Orthorhombic PbGeCl4 from first principles

PbGeCl4 was built from PbSnCl4 (Pmn21; itself made from SnCl2 by substitution) by replacing Sn by Ge.

PBE: plane-wave DFT (our DFT code), gave the structure

Computing times, on virtual CPUs of a shared Intel Xeon (Granite Rapids) server
Method | k-points | One run
PBE (our DFT code) | 6×3×3 | 2.3 min on 1 CPU
revTPSS (VASP) | 6×3×3 | not given
One run is the wall time to compute the 12-atom cell from scratch, at fixed geometry with those k-points, plus any analysis of its bands, orbitals and charges, which differs between methods.

An atom moved by 1.1 Å as the cell relaxed, so its bonds may not be those that it was built with. The cell's proportions changed by 46% as it relaxed. A machine-learned potential finds that this structure, once disturbed, distorts and gains at least 17 meV per atom. Spin-orbit coupling is left out of the properties listed below, though the crystal holds Pb. In PBE, the valence edge lies off the points of symmetry and was only roughly located, which at times puts the hole mass 10% or more off.

Orthorhombic, Pmn21 (No. 31), with a = 4.135 Å, b = 7.705 Å, c = 12.301 Å
Cl 2a (0, 0.787, 0.6257), 2a (0, 0.424, 0.3829), 2a (0, 0.157, 0.8861), 2a (0, 0.834, 0.0974)
Ge 2a (0, 0.015, 0.4928)
Pb 2a (0, 0.458, 0.0150)

Ge has 5 Cl at 2.40 to 2.79 Å; Pb has 6 Cl at 2.78 to 3.11 Å.

At 0 K, PBE finds it unstable, with imaginary vibration at the zone centre (down to 100i cm⁻¹).

Property | PBE
Band gap (eV) | 2.83
Formation energy (eV/atom) | −0.996
Volume per atom (Å³) | 32.67
Harmonic-mean electron mass (m_e) | 0.723
Harmonic-mean hole mass (m_e) | 2.33
Long-wavelength refractive index | 1.91

In PBE the gap is indirect; the valence edge is mainly Cl p and Ge s; the conduction edge is mainly Pb p and Ge p. Local-orbital RPBE in the program SIESTA disagrees on the volume per atom, giving 36.50 Å³. Local-orbital optB88-vdW in the program CP2K has no result, as its relaxation didn't settle in 14 steps.